Crystal record: TiNb2WP4 (Pmm2)

TiNb2WP4 was derived from TaNb2WP4 (Pmm2; itself made from TaP by substitution) by replacing Ta by Ti.

We optimised the atoms and lattice with plane-wave r2SCAN in our DFT code, keeping the symmetry. For comparison we relaxed it with PBEsol (our DFT code), the machine-learned potential PET-OMat-S and the hybrid HISS (our DFT code).

Computing times, on virtual CPUs of a shared AMD EPYC server
Method | k-points | One run
r2SCAN (our DFT code) | 11×11×3 | 58 s on 1 CPU
PBEsol (our DFT code) | 11×11×3 | 50 s on 1 CPU
OFR2 (VASP) | 11×11×3 | not given
r2SCAN+SOC (our DFT code) | 11×11×3 | 2.3 min on 4 CPUs
HSE06 (our DFT code) | 9×9×3 | 60 s on 4 CPUs
HISS (our DFT code) | 9×9×3 | 63 s on 4 CPUs
PET-OMat-S | n/a | 1.1 s on 1 CPU
One run is the wall time to compute the 8-atom cell from scratch, at fixed geometry with those k-points, plus any analysis of its bands, orbitals and charges, which differs between methods.

The formation energy's elemental references include orthorhombic P. HISS tends to make a metal's bands too wide and its moments too large, so a GGA is often nearer to measurement. HISS is a doubly range-separated hybrid on PBE, with exact exchange only at middle range. The density of states is a broadened average over interpolated bands, and can be 20% or more from the value at the Fermi level itself.

{"space_group": "Pmm2 (No. 25)", "abc_angstrom": [3.291, 3.303, 11.308], "angles": [90, 90, 90], "sites": [["P", "1c", 0.5, 0, 0.4168], ["P", "1a", 0, 0, 0.1666], ["P", "1b", 0, 0.5, 0.9216], ["P", "1d", 0.5, 0.5, 0.6612], ["Nb", "1a", 0, 0, 0.7525], ["Nb", "1d", 0.5, 0.5, 0.2475], ["Ti", "1b", 0, 0.5, 0.4949], ["W", "1c", 0.5, 0, 0.0027]]}

At 0 K, r2SCAN finds no imaginary vibration in a supercell of 256 atoms.

Property | r2SCAN | PBEsol | PET-OMat-S | HISS
Formation energy (eV/atom) | −0.958 | −0.983 | −0.869 | n/a
Volume per atom (Å³) | 15.37 | 15.00 | 15.53 | 14.93
Bulk modulus (GPa) | n/a | 201 | 176 | n/a
Density of states at E_F (states/eV per atom) | 0.27 | 0.29 | n/a | n/a
Shear modulus (GPa) | n/a | 118 | 101 | n/a
Debye temperature from elasticity (K) | n/a | 533 | 496 | n/a
Highest phonon at Γ (cm⁻¹) | n/a | 425 | 404 | n/a

It has no band gap in r2SCAN, and the states at the Fermi level are mainly Nb d and Ti d.